Relaxed structures: Sn3Ge5SeTe7

In Sn3Ge5SeTe7, one Te atom in 14 (site 2 of 7) was replaced by P, S or Sb. All runs used one cell of 32 atoms, in which the atoms and the lattice relaxed.

P substituting for Te (site 2 of 7) in Sn3Ge5SeTe7 (P1), 1 in 14, relaxed in PBEsol (our DFT code):
32
Lattice="0.001 -8.3763 0.0025 0.4779 -4.186 -7.4429 13.7679 -2.0956 -0.1924" pbc="T T T"
Te 5.505 -12.546 -7.368
Ge 0.585 -12.245 -7.368
Ge 0.57 -8.683 -7.377
Te 5.499 -8.392 -7.362
Sn 10.766 -12.572 -6.767
Sn 10.81 -8.363 -6.757
P 2.018 -10.465 -6.376
Te 1.912 -6.279 -6.376
Sn 7.292 -10.454 -5.718
Sn 7.196 -6.3 -5.712
Te 12.493 -10.494 -5.404
Te 12.499 -6.256 -5.405
Sn 3.54 -8.449 -4.828
Sn 3.54 -4.11 -4.838
Te 8.992 -8.368 -4.381
Te 8.994 -4.195 -4.359
Ge 13.887 -8.383 -3.78
Ge 13.882 -4.19 -3.761
Te 5.264 -6.28 -3.458
Te 5.344 -10.468 -3.427
Ge 10.701 -10.549 -2.907
Ge 10.761 -6.224 -2.896
Te 1.741 -8.377 -2.444
Te 1.745 -4.186 -2.448
Ge 6.936 -8.345 -2.059
Ge 6.913 -4.221 -2.053
Se 12.141 -4.195 -1.871
Se 12.184 -8.372 -1.801
Ge 3.386 -2.085 -0.998
Te 8.622 -6.275 -0.937
Te 8.604 -2.105 -0.943
Ge 3.168 -6.287 -0.811

P substituting for Te (site 2 of 7) in Sn3Ge5SeTe7 (P1), 1 in 14, relaxed in LDA (CP2K):
32
Lattice="0.0019 -8.3337 0.0006 0.4625 -4.1665 -7.4592 13.6767 -2.0866 -0.1696" pbc="T T T"
Te 5.448 -12.485 -7.385
Ge 0.576 -12.193 -7.377
Ge 0.565 -8.628 -7.38
Te 5.442 -8.354 -7.375
Sn 10.694 -12.509 -6.731
Sn 10.748 -8.323 -6.735
P 1.991 -10.416 -6.415
Te 1.901 -6.252 -6.402
Sn 7.237 -10.404 -5.698
Sn 7.142 -6.264 -5.698
Te 12.387 -10.448 -5.433
Te 12.393 -6.226 -5.432
Sn 3.527 -8.396 -4.802
Sn 3.524 -4.094 -4.814
Te 8.91 -8.327 -4.416
Te 8.903 -4.179 -4.39
Ge 13.793 -8.342 -3.738
Ge 13.789 -4.169 -3.726
Te 5.294 -10.418 -3.461
Te 5.215 -6.25 -3.491
Ge 10.64 -10.48 -2.875
Ge 10.689 -6.202 -2.864
Te 1.712 -8.339 -2.477
Te 1.712 -4.167 -2.482
Ge 6.906 -8.307 -2.022
Ge 6.886 -4.193 -2.009
Se 12.046 -4.175 -1.867
Se 12.077 -8.339 -1.813
Ge 3.38 -2.077 -0.968
Te 8.558 -6.247 -0.933
Te 8.542 -2.096 -0.939
Ge 3.157 -6.253 -0.796

S substituting for Te (site 2 of 7) in Sn3Ge5SeTe7 (P1), 1 in 14, relaxed in PBEsol (our DFT code):
32
Lattice="0.0011 -8.4259 -0.0017 0.4703 -4.2147 -7.4938 13.813 -2.1083 -0.1773" pbc="T T T"
Te 5.491 -12.628 -7.418
Te 5.488 -8.446 -7.414
Sn 10.834 -12.63 -6.752
Sn 10.866 -8.44 -6.724
S 1.906 -10.533 -6.644
Te 1.891 -6.321 -6.426
Sn 7.293 -10.522 -5.727
Sn 7.254 -6.333 -5.742
Te 12.535 -10.562 -5.41
Te 12.523 -6.299 -5.415
Sn 3.639 -8.439 -4.817
Sn 3.647 -4.2 -4.818
Te 8.993 -8.417 -4.383
Te 8.992 -4.231 -4.375
Ge 13.955 -8.424 -3.779
Ge 13.896 -4.222 -3.712
Te 5.243 -6.323 -3.466
Te 5.359 -10.533 -3.427
Ge 10.762 -10.571 -2.921
Ge 10.742 -6.272 -2.905
Te 1.731 -8.431 -2.47
Te 1.732 -4.216 -2.469
Ge 7.031 -8.454 -1.994
Ge 7.009 -4.186 -1.998
Se 12.155 -4.206 -1.853
Se 12.172 -8.441 -1.847
Ge 3.403 -2.099 -0.975
Ge 3.236 -6.328 -0.943
Te 8.626 -6.313 -0.922
Te 8.636 -2.117 -0.914
Ge 0.04 -8.181 -0.028
Ge 0.057 -4.448 -0.026

S substituting for Te (site 2 of 7) in Sn3Ge5SeTe7 (P1), 1 in 14, relaxed in HSE12 (our DFT code):
32
Lattice="-0.0019 -8.4343 0.036 0.3731 -4.1852 -7.8756 13.8454 -2.1047 0.0013" pbc="T T T"
Ge 0.457 -12.479 -7.815
Ge 0.467 -8.616 -7.844
Te 5.374 -12.58 -7.735
Te 5.381 -8.399 -7.749
S 1.824 -10.518 -7.078
Sn 10.815 -12.62 -6.786
Sn 10.869 -8.41 -6.816
Te 1.879 -6.295 -6.81
Sn 7.213 -6.309 -5.896
Sn 7.246 -10.521 -5.819
Te 12.516 -6.258 -5.573
Te 12.515 -10.532 -5.546
Sn 3.607 -8.453 -4.872
Sn 3.601 -4.172 -4.892
Te 8.927 -8.364 -4.567
Te 8.905 -4.186 -4.559
Ge 13.912 -8.41 -3.663
Te 5.2 -6.3 -3.665
Ge 13.893 -4.196 -3.659
Te 5.326 -10.512 -3.561
Ge 10.717 -10.591 -2.869
Ge 10.691 -6.361 -2.86
Te 1.659 -8.39 -2.575
Te 1.654 -4.19 -2.584
Ge 7.029 -8.448 -1.877
Se 12.084 -8.409 -1.867
Ge 7.026 -4.204 -1.89
Se 12.099 -4.169 -1.894
Ge 3.242 -6.34 -0.92
Te 8.634 -6.309 -0.873
Ge 3.46 -2.114 -0.926
Te 8.628 -2.104 -0.896

S substituting for Te (site 2 of 7) in Sn3Ge5SeTe7 (P1), 1 in 14, relaxed in LDA (CP2K):
32
Lattice="0.0023 -8.3788 -0.0037 0.4552 -4.193 -7.5052 13.7199 -2.0986 -0.1549" pbc="T T T"
Te 5.442 -12.559 -7.428
Te 5.435 -8.405 -7.422
Sn 10.753 -12.565 -6.722
S 1.887 -10.476 -6.662
Sn 10.799 -8.392 -6.706
Te 1.884 -6.288 -6.451
Sn 7.241 -10.466 -5.701
Sn 7.199 -6.3 -5.719
Te 12.435 -10.51 -5.438
Te 12.425 -6.264 -5.441
Sn 3.602 -8.396 -4.796
Sn 3.612 -4.174 -4.797
Te 8.92 -8.373 -4.414
Te 8.909 -4.212 -4.402
Ge 13.854 -8.38 -3.741
Ge 13.809 -4.199 -3.687
Te 5.311 -10.476 -3.46
Te 5.199 -6.289 -3.499
Ge 10.686 -10.51 -2.883
Ge 10.671 -6.242 -2.865
Te 1.707 -8.385 -2.498
Te 1.708 -4.195 -2.496
Ge 6.987 -8.402 -1.965
Ge 6.961 -4.169 -1.965
Se 12.076 -8.396 -1.847
Se 12.069 -4.186 -1.85
Ge 3.395 -2.088 -0.953
Ge 3.222 -6.292 -0.915
Te 8.57 -6.28 -0.916
Te 8.576 -2.108 -0.909
Ge 0.042 -8.143 -0.01
Ge 0.056 -4.412 -0.008

Sb substituting for Te (site 2 of 7) in Sn3Ge5SeTe7 (P1), 1 in 14, relaxed in PBEsol (our DFT code):
32
Lattice="-0.0011 -8.408 0.004 0.4579 -4.2004 -7.4593 13.8592 -2.1001 -0.1533" pbc="T T T"
Te 5.502 -12.606 -7.373
Te 5.496 -8.41 -7.367
Sn 10.88 -8.389 -6.77
Sn 10.842 -12.613 -6.735
Te 1.896 -6.301 -6.367
Sb 1.904 -10.504 -6.29
Sn 7.338 -10.493 -5.708
Sn 7.282 -6.312 -5.69
Te 12.495 -10.506 -5.378
Te 12.506 -6.3 -5.375
Sn 3.644 -8.433 -4.751
Sn 3.646 -4.17 -4.761
Te 9.013 -8.4 -4.379
Te 9.008 -4.206 -4.358
Ge 14.062 -4.203 -3.814
Ge 13.969 -8.411 -3.736
Te 5.365 -10.508 -3.404
Te 5.358 -6.302 -3.398
Ge 10.78 -10.55 -2.868
Ge 10.814 -6.264 -2.871
Te 1.72 -8.407 -2.453
Te 1.721 -4.21 -2.46
Ge 7.029 -8.386 -2.021
Ge 7.012 -4.222 -2.006
Se 12.176 -4.207 -1.864
Se 12.184 -8.41 -1.826
Ge 3.418 -2.094 -0.992
Ge 3.353 -6.308 -0.887
Te 8.655 -6.303 -0.905
Te 8.642 -2.107 -0.906
Ge 13.829 -10.438 -0.154
Ge 13.822 -6.361 -0.154

Sb substituting for Te (site 2 of 7) in Sn3Ge5SeTe7 (P1), 1 in 14, relaxed in LDA (CP2K):
32
Lattice="0.0007 -8.3663 -0.0003 0.4444 -4.1835 -7.4774 13.7762 -2.0927 -0.133" pbc="T T T"
Ge 14.204 -14.564 -7.592
Ge 14.198 -10.523 -7.59
Te 5.46 -12.547 -7.393
Te 5.456 -8.372 -7.386
Sn 10.774 -12.555 -6.716
Sn 10.804 -8.354 -6.742
Te 1.889 -6.274 -6.401
Sb 1.908 -10.456 -6.327
Sn 7.289 -10.447 -5.692
Sn 7.231 -6.283 -5.676
Te 12.403 -10.46 -5.416
Te 12.412 -6.275 -5.411
Sn 3.615 -8.395 -4.736
Sn 3.614 -4.152 -4.742
Te 8.941 -8.364 -4.415
Te 8.935 -4.19 -4.393
Ge 13.958 -4.187 -3.769
Ge 13.884 -8.374 -3.707
Te 5.323 -10.461 -3.445
Te 5.314 -6.276 -3.439
Ge 10.716 -10.5 -2.841
Ge 10.75 -6.238 -2.841
Te 1.699 -8.369 -2.489
Te 1.698 -4.192 -2.491
Ge 6.986 -8.346 -1.989
Ge 6.974 -4.2 -1.975
Se 12.098 -4.191 -1.861
Se 12.102 -8.374 -1.831
Ge 3.415 -2.083 -0.967
Ge 3.346 -6.274 -0.874
Te 8.601 -6.275 -0.906
Te 8.588 -2.1 -0.905
